Computed properties of Sc4AlInN6 (Cm)

This crystal was modelled from Sc2AlN3 (C2/m; itself made from ScN by substitution) by replacing 50% of the Al by In in an ordered pattern.

Method
We optimised the atoms and lattice with plane-wave PBEsol in VASP, keeping the symmetry. We then ran TPSS (VASP) on the result. For comparison we relaxed it with the machine-learned potential MACE-MPA-0.

Computing times, on virtual CPUs of a shared server
Method | k-points | One run
PBEsol (VASP) | 8×5×8 | 5.4 min on 2 CPUs
TPSS (VASP) | 8×5×8 | 4.1 min on 12 CPUs
MACE-MPA-0 | n/a | under 1 s on 1 CPU
One run is the wall time to compute the 12-atom cell from scratch, at fixed geometry with those k-points, plus any analysis of its bands, orbitals and charges, which differs between methods.

Structure
The crystal is monoclinic, Cm (No. 8), with a = 16.296 Å, b = 3.141 Å, c = 5.451 Å, β = 109.2°. Its sites are N 2a (0.4960, 0, 0.480), 2a (0.9896, 0, 0.008), 2a (0.8371, 0, 0.163), 2a (0.6690, 0, 0.342), 2a (0.3359, 0, 0.673), 2a (0.1702, 0, 0.832); In 2a (0.5826, 0, 0.917); Al 2a (0.4148, 0, 0.083); Sc 2a (0.0818, 0, 0.412), 2a (0.9175, 0, 0.586), 2a (0.7521, 0, 0.752), 2a (0.2533, 0, 0.252).

Stability
At 0 K, MACE-MPA-0 finds no imaginary vibration in a supercell of 48 atoms. Its PBEsol energy of mixing from Sc2AlN3 and Sc2InN3 in the C2/m structure is +4 meV/atom.

Properties
Property | Method and value
Band gap (eV) | PBEsol gives 0.70, TPSS gives 0.81
Formation energy (eV/atom) | PBEsol gives −1.522, MACE-MPA-0 gives −1.414
Volume per atom (Å³) | PBEsol gives 10.98, MACE-MPA-0 gives 11.23
Bulk modulus (GPa) | MACE-MPA-0 gives 202
Harmonic-mean electron mass (m_e) | PBEsol gives 0.392

In PBEsol the gap is indirect; the valence edge is mainly N p; the conduction edge is mainly Sc d.